Computed properties of HgSn2Se2Te (P3m1)

This crystal was modelled from PbSn2Se2Te (P3m1; itself made from PbSn2Se3 by substitution) by replacing Pb by Hg.

Structure relaxed by r2SCAN in our DFT code. Also run on that structure: the hybrid HSE06 (our DFT code). Relaxed separately: PBEsol (our DFT code) and the machine-learned potential PET-OMAD-S.

Computing times, on virtual CPUs of a shared AMD EPYC server
Method | k-points | One run
r2SCAN (our DFT code) | 11×11×4 | 94 s on 1 CPU
r2SCAN (VASP) | 11×11×4 | not given
PBEsol (our DFT code) | 11×11×4 | 82 s on 1 CPU
r2SCAN+SOC (our DFT code) | 11×11×4 | 2.1 min on 2 CPUs
HSE06 (our DFT code) | 10×10×4 | 86 s on 8 CPUs
PET-OMAD-S | n/a | under 1 s on 1 CPU
One run is the wall time to compute the 6-atom cell from scratch, at fixed geometry with those k-points, plus any analysis of its bands, orbitals and charges, which differs between methods.

A machine-learned potential finds that this structure, once disturbed, distorts and gains at least 30 meV per atom. HSE06 tends to make a metal's bands too wide and its moments too large, so a GGA is often nearer to measurement. The density of states is a broadened average over interpolated bands, and can be 20% or more from the value at the Fermi level itself.

The crystal is trigonal (P3m1). Its primitive cell in extended XYZ format, in Å:
6
Lattice="4.3051 0 0 -2.1526 3.7283 0 0 0 10.2881" pbc="T T T"
Se 2.153 1.243 1.766
Se 0 2.486 5.093
Sn 2.153 1.243 6.759
Sn 0 0 3.359
Te 0 0 8.639
Hg 0 2.486 0.105

Formation energy (eV/atom): r2SCAN gives −0.265, PBEsol gives −0.287, PET-OMAD-S gives −0.300
Volume per atom (Å³): r2SCAN gives 27.52, PBEsol gives 26.50, PET-OMAD-S gives 26.37
Bulk modulus (GPa): PET-OMAD-S gives 52
Density of states at E_F (states/eV per atom): r2SCAN gives 0.29, HSE06 gives 0.17, PBEsol gives 0.33

It has no band gap in r2SCAN. It has none in HSE06 either.

At 0 K, PET-OMAD-S finds no imaginary vibration in a supercell of 24 atoms.